Relaxed structures: Ti3Ni4Si4

In Ti3Ni4Si4, one Ti atom in 9 (6-fold site) was replaced by Mn, Zr or Hf. All runs used one cell of 33 atoms, in which the atoms and the lattice relaxed.

Ti3Ni4Si4 (C2/m), relaxed in r2SCAN+rVV10:
{"group": "C2/m", "cell": {"a": 7.268, "b": 12.083, "c": 3.697, "beta": 120.55}, "sites": [["Ni", "8j", 0.2005, 0.1773, 0.7003], ["Si", "4g", 0, 0.2143, 0], ["Si", "4i", 0.1939, 0.5, 0.1935], ["Ti", "2a", 0, 0, 0], ["Ti", "4h", 0, 0.3765, 0.5]]}

Ti3Ni4Si4 (C2/m), relaxed in PBE0:
{"group": "C2/m", "cell": {"a": 7.263, "b": 12.053, "c": 3.698, "beta": 120.6}, "sites": [["Ni", "8j", 0.2014, 0.1777, 0.7013], ["Si", "4g", 0, 0.2131, 0], ["Si", "4i", 0.1934, 0.5, 0.1932], ["Ti", "2a", 0, 0, 0], ["Ti", "4h", 0, 0.376, 0.5]]}

Mn substituting for Ti (6-fold site) in Ti3Ni4Si4 (C2/m), 1 in 9, spin-polarized, relaxed in r2SCAN:
{"group": "C2/m", "cell": {"a": 7.294, "b": 12.091, "c": 9.722, "beta": 99.75}, "sites": [["Mn", "2a", 0, 0, 0], ["Ni", "8j", 0.0338, 0.1772, 0.2343], ["Ni", "8j", 0.1338, 0.3231, 0.434], ["Ni", "8j", 0.1978, 0.3215, 0.9004], ["Si", "4g", 0, 0.2118, 0], ["Si", "4i", 0.0388, 0, 0.7319], ["Si", "4i", 0.1304, 0.5, 0.9371], ["Si", "4i", 0.2052, 0.5, 0.3982], ["Si", "8j", 0.1664, 0.2854, 0.6667], ["Ti", "4h", 0, 0.1236, 0.5], ["Ti", "4i", 0.1638, 0.5, 0.6665], ["Ti", "8j", 0.166, 0.3761, 0.1666]]}

Mn substituting for Ti (6-fold site) in Ti3Ni4Si4 (C2/m), 1 in 9, spin-polarized, relaxed in PBEsol:
{"group": "C2/m", "cell": {"a": 7.251, "b": 12.052, "c": 9.667, "beta": 99.64}, "sites": [["Mn", "2a", 0, 0, 0], ["Ni", "8j", 0.0347, 0.1771, 0.2343], ["Ni", "8j", 0.1338, 0.3234, 0.4341], ["Ni", "8j", 0.1971, 0.3211, 0.9004], ["Si", "4g", 0, 0.2094, 0], ["Si", "4i", 0.0377, 0, 0.7351], ["Si", "4i", 0.1336, 0.5, 0.9376], ["Si", "4i", 0.2048, 0.5, 0.3975], ["Si", "8j", 0.1659, 0.2848, 0.6667], ["Ti", "4h", 0, 0.1225, 0.5], ["Ti", "4i", 0.1644, 0.5, 0.6667], ["Ti", "8j", 0.1653, 0.3764, 0.1661]]}

Mn substituting for Ti (6-fold site) in Ti3Ni4Si4 (C2/m), 1 in 9, spin-polarized, relaxed in r2SCAN+rVV10:
{"group": "C2/m", "cell": {"a": 7.274, "b": 12.067, "c": 9.698, "beta": 99.71}, "sites": [["Mn", "2a", 0, 0, 0], ["Ni", "8j", 0.0339, 0.1773, 0.2343], ["Ni", "8j", 0.1339, 0.3231, 0.434], ["Ni", "8j", 0.1977, 0.3215, 0.9004], ["Si", "4g", 0, 0.2114, 0], ["Si", "4i", 0.0385, 0, 0.7322], ["Si", "4i", 0.1308, 0.5, 0.937], ["Si", "4i", 0.2051, 0.5, 0.3982], ["Si", "8j", 0.1664, 0.2855, 0.6667], ["Ti", "4h", 0, 0.1236, 0.5], ["Ti", "4i", 0.164, 0.5, 0.6665], ["Ti", "8j", 0.166, 0.3761, 0.1665]]}

Zr substituting for Ti (6-fold site) in Ti3Ni4Si4 (C2/m), 1 in 9, relaxed in r2SCAN:
{"group": "C2/m", "cell": {"a": 7.318, "b": 12.151, "c": 9.739, "beta": 99.94}, "sites": [["Ni", "8j", 0.032, 0.1777, 0.2335], ["Ni", "8j", 0.1334, 0.3226, 0.4331], ["Ni", "8j", 0.2009, 0.3235, 0.8995], ["Si", "4g", 0, 0.2204, 0], ["Si", "4i", 0.0375, 0, 0.7257], ["Si", "4i", 0.1239, 0.5, 0.9338], ["Si", "4i", 0.2036, 0.5, 0.3993], ["Si", "8j", 0.1673, 0.2858, 0.6665], ["Ti", "4h", 0, 0.1246, 0.5], ["Ti", "4i", 0.1672, 0.5, 0.6669], ["Ti", "8j", 0.168, 0.3769, 0.1684], ["Zr", "2a", 0, 0, 0]]}

Zr substituting for Ti (6-fold site) in Ti3Ni4Si4 (C2/m), 1 in 9, relaxed in PBEsol:
{"group": "C2/m", "cell": {"a": 7.29, "b": 12.113, "c": 9.7, "beta": 99.97}, "sites": [["Ni", "8j", 0.0322, 0.1775, 0.2333], ["Ni", "8j", 0.1331, 0.3227, 0.4332], ["Ni", "8j", 0.2013, 0.3237, 0.8994], ["Si", "4g", 0, 0.2208, 0], ["Si", "4i", 0.037, 0, 0.7259], ["Si", "4i", 0.1243, 0.5, 0.9335], ["Si", "4i", 0.203, 0.5, 0.3997], ["Si", "8j", 0.1674, 0.2854, 0.6666], ["Ti", "4h", 0, 0.1241, 0.5], ["Ti", "4i", 0.167, 0.5, 0.6669], ["Ti", "8j", 0.1679, 0.3775, 0.1684], ["Zr", "2a", 0, 0, 0]]}

Zr substituting for Ti (6-fold site) in Ti3Ni4Si4 (C2/m), 1 in 9, relaxed in r2SCAN+rVV10:
{"group": "C2/m", "cell": {"a": 7.3, "b": 12.127, "c": 9.716, "beta": 99.92}, "sites": [["Ni", "8j", 0.032, 0.1777, 0.2335], ["Ni", "8j", 0.1334, 0.3226, 0.4331], ["Ni", "8j", 0.2009, 0.3235, 0.8995], ["Si", "4g", 0, 0.2204, 0], ["Si", "4i", 0.0373, 0, 0.7257], ["Si", "4i", 0.124, 0.5, 0.9336], ["Si", "4i", 0.2034, 0.5, 0.3994], ["Si", "8j", 0.1673, 0.2859, 0.6665], ["Ti", "4h", 0, 0.1247, 0.5], ["Ti", "4i", 0.1671, 0.5, 0.6669], ["Ti", "8j", 0.168, 0.3769, 0.1684], ["Zr", "2a", 0, 0, 0]]}

Zr substituting for Ti (6-fold site) in Ti3Ni4Si4 (C2/m), 1 in 9, relaxed in PBE0:
{"group": "C2/m", "cell": {"a": 7.294, "b": 12.106, "c": 9.711, "beta": 99.85}, "sites": [["Ni", "8j", 0.0315, 0.178, 0.2341], ["Ni", "8j", 0.134, 0.3223, 0.4328], ["Ni", "8j", 0.2002, 0.3234, 0.8997], ["Si", "4g", 0, 0.2198, 0], ["Si", "4i", 0.0375, 0, 0.7256], ["Si", "4i", 0.1236, 0.5, 0.9336], ["Si", "4i", 0.204, 0.5, 0.3993], ["Si", "8j", 0.1673, 0.287, 0.6666], ["Ti", "4h", 0, 0.1252, 0.5], ["Ti", "4i", 0.167, 0.5, 0.6668], ["Ti", "8j", 0.1682, 0.3765, 0.1682], ["Zr", "2a", 0, 0, 0]]}

Hf substituting for Ti (6-fold site) in Ti3Ni4Si4 (C2/m), 1 in 9, relaxed in r2SCAN:
{"group": "C2/m", "cell": {"a": 7.31, "b": 12.142, "c": 9.731, "beta": 99.91}, "sites": [["Hf", "2a", 0, 0, 0], ["Ni", "8j", 0.032, 0.1774, 0.2332], ["Ni", "8j", 0.1335, 0.3226, 0.4331], ["Ni", "8j", 0.2012, 0.3237, 0.8997], ["Si", "4g", 0, 0.2201, 0], ["Si", "4i", 0.0375, 0, 0.7264], ["Si", "4i", 0.1248, 0.5, 0.934], ["Si", "4i", 0.2034, 0.5, 0.3992], ["Si", "8j", 0.1673, 0.2857, 0.6667], ["Ti", "4h", 0, 0.1244, 0.5], ["Ti", "4i", 0.1673, 0.5, 0.667], ["Ti", "8j", 0.1678, 0.3771, 0.1681]]}

Hf substituting for Ti (6-fold site) in Ti3Ni4Si4 (C2/m), 1 in 9, relaxed in PBEsol:
{"group": "C2/m", "cell": {"a": 7.284, "b": 12.106, "c": 9.694, "beta": 99.95}, "sites": [["Hf", "2a", 0, 0, 0], ["Ni", "8j", 0.0322, 0.1772, 0.2331], ["Ni", "8j", 0.1331, 0.3227, 0.4332], ["Ni", "8j", 0.2015, 0.3238, 0.8996], ["Si", "4g", 0, 0.2205, 0], ["Si", "4i", 0.0371, 0, 0.7265], ["Si", "4i", 0.1251, 0.5, 0.9337], ["Si", "4i", 0.203, 0.5, 0.3996], ["Si", "8j", 0.1673, 0.2853, 0.6667], ["Ti", "4h", 0, 0.1239, 0.5], ["Ti", "4i", 0.1672, 0.5, 0.667], ["Ti", "8j", 0.1677, 0.3776, 0.1682]]}

Hf substituting for Ti (6-fold site) in Ti3Ni4Si4 (C2/m), 1 in 9, relaxed in r2SCAN+rVV10:
{"group": "C2/m", "cell": {"a": 7.292, "b": 12.118, "c": 9.708, "beta": 99.89}, "sites": [["Hf", "2a", 0, 0, 0], ["Ni", "8j", 0.032, 0.1774, 0.2332], ["Ni", "8j", 0.1334, 0.3226, 0.4331], ["Ni", "8j", 0.2012, 0.3237, 0.8997], ["Si", "4g", 0, 0.22, 0], ["Si", "4i", 0.0374, 0, 0.7264], ["Si", "4i", 0.1249, 0.5, 0.9339], ["Si", "4i", 0.2033, 0.5, 0.3992], ["Si", "8j", 0.1673, 0.2858, 0.6667], ["Ti", "4h", 0, 0.1244, 0.5], ["Ti", "4i", 0.1673, 0.5, 0.667], ["Ti", "8j", 0.1679, 0.3771, 0.168]]}

Hf substituting for Ti (6-fold site) in Ti3Ni4Si4 (C2/m), 1 in 9, relaxed in PBE0:
{"group": "C2/m", "cell": {"a": 7.289, "b": 12.102, "c": 9.705, "beta": 99.84}, "sites": [["Hf", "2a", 0, 0, 0], ["Ni", "8j", 0.0314, 0.1777, 0.2338], ["Ni", "8j", 0.134, 0.3223, 0.4329], ["Ni", "8j", 0.2005, 0.3236, 0.8998], ["Si", "4g", 0, 0.2199, 0], ["Si", "4i", 0.0375, 0, 0.7259], ["Si", "4i", 0.1241, 0.5, 0.9336], ["Si", "4i", 0.2038, 0.5, 0.3993], ["Si", "8j", 0.1673, 0.2869, 0.6667], ["Ti", "4h", 0, 0.125, 0.5], ["Ti", "4i", 0.167, 0.5, 0.6669], ["Ti", "8j", 0.1681, 0.3766, 0.1681]]}
